Relaxed structures: Mo3Rh2Co

Hydrostatic pressure was applied to Mo3Rh2Co. The atoms and the lattice relaxed at each pressure.

Mo3Rh2Co (P-6m2), spin-polarized, relaxed in mBEEF (VASP):
{"group": "P-6m2", "cell": {"a": 2.715, "c": 13.006}, "sites": [["Co", "1e", "2/3", "1/3", 0], ["Mo", "1d", "1/3", "2/3", 0.5], ["Mo", "2h", "1/3", "2/3", 0.1596], ["Rh", "2i", "2/3", "1/3", 0.33]]}

Mo3Rh2Co (P-6m2), at 2 GPa, spin-polarized, relaxed in r2SCAN (our DFT code):
{"group": "P-6m2", "cell": {"a": 2.724, "c": 13.06}, "sites": [["Co", "1e", "2/3", "1/3", 0], ["Mo", "1d", "1/3", "2/3", 0.5], ["Mo", "2h", "1/3", "2/3", 0.1597], ["Rh", "2i", "2/3", "1/3", 0.33]]}

Mo3Rh2Co (P-6m2), at 2 GPa, spin-polarized, relaxed in PBEsol (our DFT code):
{"group": "P-6m2", "cell": {"a": 2.712, "c": 12.906}, "sites": [["Co", "1e", "2/3", "1/3", 0], ["Mo", "1d", "1/3", "2/3", 0.5], ["Mo", "2h", "1/3", "2/3", 0.1577], ["Rh", "2i", "2/3", "1/3", 0.3293]]}

Mo3Rh2Co (P-6m2), at 2 GPa, spin-polarized, relaxed in mBEEF (VASP):
{"group": "P-6m2", "cell": {"a": 2.708, "c": 12.972}, "sites": [["Co", "1e", "2/3", "1/3", 0], ["Mo", "1d", "1/3", "2/3", 0.5], ["Mo", "2h", "1/3", "2/3", 0.1593], ["Rh", "2i", "2/3", "1/3", 0.3299]]}

Mo3Rh2Co (P-6m2), at 4 GPa, spin-polarized, relaxed in r2SCAN (our DFT code):
{"group": "P-6m2", "cell": {"a": 2.717, "c": 13.026}, "sites": [["Co", "1e", "2/3", "1/3", 0], ["Mo", "1d", "1/3", "2/3", 0.5], ["Mo", "2h", "1/3", "2/3", 0.1595], ["Rh", "2i", "2/3", "1/3", 0.3299]]}

Mo3Rh2Co (P-6m2), at 4 GPa, spin-polarized, relaxed in PBEsol (our DFT code):
{"group": "P-6m2", "cell": {"a": 2.706, "c": 12.878}, "sites": [["Co", "1e", "2/3", "1/3", 0], ["Mo", "1d", "1/3", "2/3", 0.5], ["Mo", "2h", "1/3", "2/3", 0.1576], ["Rh", "2i", "2/3", "1/3", 0.3292]]}

Mo3Rh2Co (P-6m2), at 4 GPa, spin-polarized, relaxed in mBEEF (VASP):
{"group": "P-6m2", "cell": {"a": 2.701, "c": 12.937}, "sites": [["Co", "1e", "2/3", "1/3", 0], ["Mo", "1d", "1/3", "2/3", 0.5], ["Mo", "2h", "1/3", "2/3", 0.1589], ["Rh", "2i", "2/3", "1/3", 0.3298]]}

Mo3Rh2Co (P-6m2), at 8 GPa, spin-polarized, relaxed in r2SCAN (our DFT code):
{"group": "P-6m2", "cell": {"a": 2.705, "c": 12.959}, "sites": [["Co", "1e", "2/3", "1/3", 0], ["Mo", "1d", "1/3", "2/3", 0.5], ["Mo", "2h", "1/3", "2/3", 0.159], ["Rh", "2i", "2/3", "1/3", 0.3297]]}

Mo3Rh2Co (P-6m2), at 8 GPa, spin-polarized, relaxed in PBEsol (our DFT code):
{"group": "P-6m2", "cell": {"a": 2.694, "c": 12.824}, "sites": [["Co", "1e", "2/3", "1/3", 0], ["Mo", "1d", "1/3", "2/3", 0.5], ["Mo", "2h", "1/3", "2/3", 0.1574], ["Rh", "2i", "2/3", "1/3", 0.3292]]}

Mo3Rh2Co (P-6m2), at 8 GPa, spin-polarized, relaxed in mBEEF (VASP):
{"group": "P-6m2", "cell": {"a": 2.69, "c": 12.87}, "sites": [["Co", "1e", "2/3", "1/3", 0], ["Mo", "1d", "1/3", "2/3", 0.5], ["Mo", "2h", "1/3", "2/3", 0.1584], ["Rh", "2i", "2/3", "1/3", 0.3296]]}

Mo3Rh2Co (P-6m2), at 8 GPa, spin-polarized, relaxed in HSE06 (our DFT code) (doubtful):
{"group": "P-6m2", "cell": {"a": 2.703, "c": 12.995}, "sites": [["Co", "1e", "2/3", "1/3", 0], ["Mo", "1d", "1/3", "2/3", 0.5], ["Mo", "2h", "1/3", "2/3", 0.164], ["Rh", "2i", "2/3", "1/3", 0.3317]]}
